Relaxed structures: TaNbO5

In TaNbO5, every Nb atom was replaced by V or Sb. Each began in the structure of TaNbO5, and the atoms and the lattice relaxed within its symmetry.

TaNbO5 (Cmcm), unstable to distortion according to a learned potential, relaxed in PBEsol (GPAW):
{"group": "Cmcm", "cell": {"a": 7.384, "b": 9.571, "c": 7.399}, "sites": [["Nb", "4c", 0, 0.0473, 0.75], ["O", "4a", 0, 0, 0], ["O", "4b", 0, 0.5, 0], ["O", "4c", 0, 0.2442, 0.75], ["O", "8g", 0.2442, 0.0177, 0.25], ["Ta", "4c", 0, 0.4406, 0.75]]}

TaVO5 (Cmcm), unstable to distortion according to a learned potential, relaxed in PBEsol (GPAW):
{"group": "Cmcm", "cell": {"a": 7.01, "b": 8.979, "c": 7.096}, "sites": [["O", "4a", 0, 0, 0], ["O", "4b", 0, 0.5, 0], ["O", "4c", 0, 0.2041, 0.75], ["O", "8g", 0.2216, 0.0913, 0.25], ["Ta", "4c", 0, 0.4099, 0.75], ["V", "4c", 0, 0.0012, 0.75]]}

TaSbO5 (Cmcm), unstable to distortion according to a learned potential, relaxed in PBEsol (GPAW) (doubtful):
{"group": "Cmcm", "cell": {"a": 7.441, "b": 9.217, "c": 7.426}, "sites": [["O", "4a", 0, 0, 0], ["O", "4b", 0, 0.5, 0], ["O", "4c", 0, 0.232, 0.75], ["O", "8g", 0.2428, 0.0412, 0.25], ["Sb", "4c", 0, 0.0242, 0.75], ["Ta", "4c", 0, 0.4334, 0.75]]}

TaVO5 (Cmcm), held on the lattice of TaNbO5, relaxed in PBEsol (GPAW):
{"group": "Cmcm", "cell": {"a": 7.384, "b": 9.571, "c": 7.399}, "sites": [["O", "4a", 0, 0, 0], ["O", "4b", 0, 0.5, 0], ["O", "4c", 0, 0.2279, 0.75], ["O", "8g", 0.2356, 0.0304, 0.25], ["Ta", "4c", 0, 0.4285, 0.75], ["V", "4c", 0, 0.0338, 0.75]]}
